Relaxed structures: Ti2CGe

One point defect at a time was put into Ti2CGe: C vacancy; Ge-on-Ti antisite; C interstitial. The perfect cell has 28 atoms. Its lattice was held, and the atoms relaxed.

A neutral C vacancy in Ti2CGe (R-3m), 28-atom cell, relaxed in r2SCAN:
{"group": "R-3", "cell": {"a": 8.183, "c": 19.442}, "sites": [["C", "18f", 0.0475, 0.2393, 0.1664], ["Ge", "3a", 0, 0, 0], ["Ge", "18f", 0.0532, 0.2376, 0.6671], ["Ti", "6c", 0, 0, 0.2247], ["Ti", "18f", 0.0436, 0.2373, 0.8915], ["Ti", "18f", 0.0507, 0.2485, 0.4393]]}

A neutral C vacancy in Ti2CGe (R-3m), 28-atom cell, relaxed in PBEsol:
{"group": "R-3", "cell": {"a": 8.095, "c": 19.412}, "sites": [["C", "18f", 0.0476, 0.8083, 0.6665], ["Ge", "3b", 0, 0, 0.5], ["Ge", "18f", 0.0517, 0.8126, 0.1671], ["Ti", "6c", 0, 0, 0.2749], ["Ti", "18f", 0.0442, 0.807, 0.3915], ["Ti", "18f", 0.0504, 0.8033, 0.9395]]}

A neutral Ge-on-Ti antisite in Ti2CGe (R-3m), 28-atom cell, relaxed in r2SCAN:
{"group": "R3", "cell": {"a": 8.183, "c": 19.442}, "sites": [["C", "3a", 0, 0, 0.2147], ["C", "9b", 0.0508, 0.2414, 0.8813], ["C", "9b", 0.1416, 0.7128, 0.2135], ["Ge", "3a", 0, 0, 0.7157], ["Ge", "3a", 0, 0, 0.9395], ["Ge", "9b", 0.0395, 0.2494, 0.3804], ["Ge", "9b", 0.1299, 0.7255, 0.716], ["Ti", "3a", 0, 0, 0.4858], ["Ti", "9b", 0.0442, 0.2347, 0.6048], ["Ti", "9b", 0.0498, 0.2344, 0.1543], ["Ti", "9b", 0.1421, 0.7119, 0.9401], ["Ti", "9b", 0.1489, 0.719, 0.491]]}

A neutral Ge-on-Ti antisite in Ti2CGe (R-3m), 28-atom cell, relaxed in PBEsol:
{"group": "R3", "cell": {"a": 8.095, "c": 19.412}, "sites": [["C", "3a", 0, 0, 0.0712], ["C", "9b", 0.0464, 0.8085, 0.7386], ["C", "9b", 0.1421, 0.425, 0.0714], ["Ge", "3a", 0, 0, 0.3465], ["Ge", "3a", 0, 0, 0.5702], ["Ge", "9b", 0.0552, 0.7984, 0.2365], ["Ge", "9b", 0.1288, 0.4202, 0.5719], ["Ti", "3a", 0, 0, 0.799], ["Ti", "9b", 0.0458, 0.8089, 0.0125], ["Ti", "9b", 0.0521, 0.8149, 0.4617], ["Ti", "9b", 0.1427, 0.4313, 0.3472], ["Ti", "9b", 0.1479, 0.4316, 0.798]]}

A neutral C interstitial in Ti2CGe (R-3m), 28-atom cell, relaxed in r2SCAN:
{"group": "R3", "cell": {"a": 8.183, "c": 19.442}, "sites": [["C", "3a", 0, 0, 0.0768], ["C", "3a", 0, 0, 0.9286], ["C", "9b", 0.0502, 0.2384, 0.7402], ["C", "9b", 0.1423, 0.7137, 0.071], ["Ge", "3a", 0, 0, 0.5715], ["Ge", "9b", 0.0382, 0.2425, 0.238], ["Ge", "9b", 0.1247, 0.7218, 0.5727], ["Ti", "3a", 0, 0, 0.3454], ["Ti", "3a", 0, 0, 0.805], ["Ti", "9b", 0.0439, 0.2365, 0.4628], ["Ti", "9b", 0.0448, 0.2287, 0.0127], ["Ti", "9b", 0.1409, 0.712, 0.7979], ["Ti", "9b", 0.1474, 0.7167, 0.3484]]}

A neutral C interstitial in Ti2CGe (R-3m), 28-atom cell, relaxed in PBEsol:
{"group": "R3", "cell": {"a": 8.095, "c": 19.412}, "sites": [["C", "3a", 0, 0, 0.3523], ["C", "3a", 0, 0, 0.4983], ["C", "9b", 0.047, 0.8088, 0.0242], ["C", "9b", 0.1452, 0.4284, 0.355], ["Ge", "3a", 0, 0, 0.8568], ["Ge", "9b", 0.0538, 0.789, 0.5229], ["Ge", "9b", 0.1322, 0.4267, 0.8572], ["Ti", "3a", 0, 0, 0.0827], ["Ti", "3a", 0, 0, 0.6236], ["Ti", "9b", 0.0456, 0.8078, 0.2976], ["Ti", "9b", 0.0506, 0.8147, 0.7468], ["Ti", "9b", 0.1407, 0.4301, 0.6322], ["Ti", "9b", 0.149, 0.4376, 0.0828]]}
